Relaxed structures: K2AcBiSe4

In K2AcBiSe4, one Ac atom in 4 was replaced by Sr, Ba or La. All runs used one cell of 32 atoms, in which the atoms and the lattice relaxed.

K2AcBiSe4 (P2/m), relaxed in HISS (our DFT code):
{"group": "P2/m", "cell": {"a": 7.639, "b": 4.418, "c": 8.105, "beta": 108.34}, "sites": [["Ac", "1g", 0.5, 0, 0.5], ["Bi", "1f", 0, 0.5, 0.5], ["K", "1a", 0, 0, 0], ["K", "1e", 0.5, 0.5, 0], ["Se", "2m", 0.2255, 0, 0.7116], ["Se", "2n", 0.2485, 0.5, 0.2827]]}

Sr substituting for Ac in K2AcBiSe4 (P2/m), 1 in 4, relaxed in r2SCAN (our DFT code):
{"group": "C2/m", "cell": {"a": 15.283, "b": 17.681, "c": 9.22, "beta": 123.52}, "sites": [["Ac", "2d", 0, 0.5, 0.5], ["Ac", "4h", 0, 0.2482, 0.5], ["Bi", "8j", 0.2459, 0.1235, 0.4995], ["K", "2a", 0, 0, 0], ["K", "2b", 0, 0.5, 0], ["K", "4g", 0, 0.2506, 0], ["K", "8j", 0.2479, 0.1243, 0.998], ["Se", "4i", 0.2437, 0, 0.711], ["Se", "4i", 0.2443, 0.5, 0.7155], ["Se", "8j", 0.0142, 0.3747, 0.28], ["Se", "8j", 0.0185, 0.1247, 0.2815], ["Se", "8j", 0.2437, 0.2481, 0.7148], ["Sr", "2c", 0, 0, 0.5]]}

Sr substituting for Ac in K2AcBiSe4 (P2/m), 1 in 4, relaxed in PBEsol (our DFT code):
{"group": "C2/m", "cell": {"a": 15.104, "b": 17.499, "c": 9.126, "beta": 123.41}, "sites": [["Ac", "2d", 0, 0.5, 0.5], ["Ac", "4h", 0, 0.2479, 0.5], ["Bi", "8j", 0.2469, 0.1238, 0.4999], ["K", "2a", 0, 0, 0], ["K", "2b", 0, 0.5, 0], ["K", "4g", 0, 0.2502, 0], ["K", "8j", 0.2482, 0.1243, 0.9978], ["Se", "4i", 0.2437, 0, 0.7124], ["Se", "4i", 0.2438, 0.5, 0.7155], ["Se", "8j", 0.0145, 0.3746, 0.2803], ["Se", "8j", 0.0175, 0.1246, 0.2806], ["Se", "8j", 0.2436, 0.2487, 0.715], ["Sr", "2c", 0, 0, 0.5]]}

Sr substituting for Ac in K2AcBiSe4 (P2/m), 1 in 4, relaxed in HSE06 (VASP):
{"group": "C2/m", "cell": {"a": 15.249, "b": 17.636, "c": 9.245, "beta": 123.37}, "sites": [["Ac", "2d", 0, 0.5, 0.5], ["Ac", "4h", 0, 0.2482, 0.5], ["Bi", "8j", 0.2461, 0.1235, 0.4994], ["K", "2a", 0, 0, 0], ["K", "2b", 0, 0.5, 0], ["K", "4g", 0, 0.2508, 0], ["K", "8j", 0.2482, 0.1244, 0.9984], ["Se", "4i", 0.2435, 0, 0.7077], ["Se", "4i", 0.2436, 0.5, 0.7128], ["Se", "8j", 0.0154, 0.3747, 0.2829], ["Se", "8j", 0.0199, 0.1249, 0.2838], ["Se", "8j", 0.243, 0.2478, 0.7115], ["Sr", "2c", 0, 0, 0.5]]}

Ba substituting for Ac in K2AcBiSe4 (P2/m), 1 in 4, relaxed in r2SCAN (our DFT code):
{"group": "C2/m", "cell": {"a": 15.366, "b": 17.806, "c": 9.236, "beta": 123.6}, "sites": [["Ac", "2d", 0, 0.5, 0.5], ["Ac", "4h", 0, 0.2494, 0.5], ["Ba", "2c", 0, 0, 0.5], ["Bi", "8j", 0.2468, 0.1242, 0.4982], ["K", "2a", 0, 0, 0], ["K", "2b", 0, 0.5, 0], ["K", "4g", 0, 0.2545, 0], ["K", "8j", 0.2479, 0.1248, 0.9995], ["Se", "4i", 0.2439, 0.5, 0.716], ["Se", "4i", 0.2497, 0.5, 0.2871], ["Se", "8j", 0.0133, 0.3751, 0.2808], ["Se", "8j", 0.0206, 0.1293, 0.277], ["Se", "8j", 0.2429, 0.2469, 0.7142]]}

Ba substituting for Ac in K2AcBiSe4 (P2/m), 1 in 4, relaxed in PBEsol (our DFT code):
{"group": "C2/m", "cell": {"a": 15.189, "b": 17.612, "c": 9.144, "beta": 123.52}, "sites": [["Ac", "2d", 0, 0.5, 0.5], ["Ac", "4h", 0, 0.2491, 0.5], ["Ba", "2c", 0, 0, 0.5], ["Bi", "8j", 0.2476, 0.1245, 0.4984], ["K", "2a", 0, 0, 0], ["K", "2b", 0, 0.5, 0], ["K", "4g", 0, 0.2541, 0], ["K", "8j", 0.2482, 0.1248, 0.9992], ["Se", "4i", 0.2435, 0.5, 0.7158], ["Se", "4i", 0.2499, 0.5, 0.286], ["Se", "8j", 0.014, 0.3751, 0.2814], ["Se", "8j", 0.0195, 0.1292, 0.2764], ["Se", "8j", 0.2428, 0.2476, 0.7145]]}

Ba substituting for Ac in K2AcBiSe4 (P2/m), 1 in 4, relaxed in HSE06 (VASP):
{"group": "C2/m", "cell": {"a": 15.337, "b": 17.747, "c": 9.265, "beta": 123.48}, "sites": [["Ac", "2d", 0, 0.5, 0.5], ["Ac", "4h", 0, 0.2492, 0.5], ["Ba", "2c", 0, 0, 0.5], ["Bi", "8j", 0.2469, 0.1242, 0.4983], ["K", "2a", 0, 0, 0], ["K", "2b", 0, 0.5, 0], ["K", "4g", 0, 0.2543, 0], ["K", "8j", 0.2482, 0.1249, 0], ["Se", "4i", 0.2431, 0.5, 0.7133], ["Se", "4i", 0.2498, 0, 0.7091], ["Se", "8j", 0.0146, 0.375, 0.2837], ["Se", "8j", 0.022, 0.1293, 0.2798], ["Se", "8j", 0.2422, 0.2464, 0.7109]]}

La substituting for Ac in K2AcBiSe4 (P2/m), 1 in 4, relaxed in r2SCAN (our DFT code):
{"group": "C2/m", "cell": {"a": 15.267, "b": 17.688, "c": 9.2, "beta": 123.5}, "sites": [["Ac", "2d", 0, 0.5, 0.5], ["Ac", "4h", 0, 0.2493, 0.5], ["Bi", "8j", 0.2493, 0.1245, 0.5006], ["K", "2a", 0, 0, 0], ["K", "2b", 0, 0.5, 0], ["K", "4g", 0, 0.2478, 0], ["K", "8j", 0.2499, 0.1247, 0.999], ["La", "2c", 0, 0, 0.5], ["Se", "4i", 0.2388, 0, 0.7121], ["Se", "4i", 0.2438, 0.5, 0.7151], ["Se", "8j", 0.0146, 0.122, 0.2839], ["Se", "8j", 0.0156, 0.3747, 0.2794], ["Se", "8j", 0.244, 0.2505, 0.7156]]}

La substituting for Ac in K2AcBiSe4 (P2/m), 1 in 4, relaxed in PBEsol (our DFT code):
{"group": "C2/m", "cell": {"a": 15.109, "b": 17.495, "c": 9.111, "beta": 123.49}, "sites": [["Ac", "2d", 0, 0.5, 0.5], ["Ac", "4h", 0, 0.2492, 0.5], ["Bi", "8j", 0.2493, 0.1245, 0.5006], ["K", "2a", 0, 0, 0], ["K", "2b", 0, 0.5, 0], ["K", "4g", 0, 0.2477, 0], ["K", "8j", 0.2499, 0.1247, 0.9989], ["La", "2c", 0, 0, 0.5], ["Se", "4i", 0.2385, 0, 0.7123], ["Se", "4i", 0.2437, 0.5, 0.7155], ["Se", "8j", 0.0143, 0.1218, 0.2839], ["Se", "8j", 0.0154, 0.3747, 0.2793], ["Se", "8j", 0.2439, 0.2506, 0.7158]]}

La substituting for Ac in K2AcBiSe4 (P2/m), 1 in 4, relaxed in HISS (our DFT code):
{"group": "C2/m", "cell": {"a": 15.221, "b": 17.599, "c": 9.208, "beta": 123.41}, "sites": [["Ac", "2d", 0, 0.5, 0.5], ["Ac", "4h", 0, 0.2493, 0.5], ["Bi", "8j", 0.2492, 0.1245, 0.5006], ["K", "2a", 0, 0, 0], ["K", "2b", 0, 0.5, 0], ["K", "4g", 0, 0.2479, 0], ["K", "8j", 0.2498, 0.1247, 0.999], ["La", "2c", 0, 0, 0.5], ["Se", "4i", 0.2384, 0, 0.7091], ["Se", "4i", 0.2433, 0.5, 0.7118], ["Se", "8j", 0.0161, 0.122, 0.2861], ["Se", "8j", 0.0173, 0.3747, 0.2818], ["Se", "8j", 0.2435, 0.2506, 0.7123]]}

La substituting for Ac in K2AcBiSe4 (P2/m), 1 in 4, relaxed in HSE06 (VASP):
{"group": "C2/m", "cell": {"a": 15.235, "b": 17.623, "c": 9.233, "beta": 123.37}, "sites": [["Ac", "2d", 0, 0.5, 0.5], ["Ac", "4h", 0, 0.2493, 0.5], ["Bi", "8j", 0.2493, 0.1245, 0.5005], ["K", "2a", 0, 0, 0], ["K", "2b", 0, 0.5, 0], ["K", "4g", 0, 0.2479, 0], ["K", "8j", 0.2499, 0.1247, 0.9989], ["La", "2c", 0, 0, 0.5], ["Se", "4i", 0.238, 0, 0.7092], ["Se", "4i", 0.243, 0.5, 0.7121], ["Se", "8j", 0.0156, 0.122, 0.2863], ["Se", "8j", 0.0168, 0.3747, 0.282], ["Se", "8j", 0.2432, 0.2506, 0.7125]]}
